Relaxed structures: BiSbSe3

Sheets with different numbers of (0001) layers were taken from layered BiSbSe3, stacked as in the bulk. Each sheet stands free in vacuum, and its atoms and in-plane lattice relaxed.

A sheet of BiSbSe3 (R3m), 3 layers, relaxed in PBE+D3(BJ) (GPAW):
15
Lattice="4.0712 0 0 -2.0356 3.5258 0 0 0 38.743" pbc="T T F"
Se 2.036 1.175 6.438
Sb 0 2.351 7.961
Se 0 0 9.812
Bi 2.036 1.175 11.761
Se 0 2.351 13.384
Se 0 0 15.898
Sb 2.036 1.175 17.429
Se 0 2.351 19.272
Bi 0 0 21.227
Se 2.036 1.175 22.846
Se 0 2.351 25.36
Sb 0 0 26.897
Se 2.036 1.175 28.734
Bi 0 2.351 30.697
Se 0 0 32.306
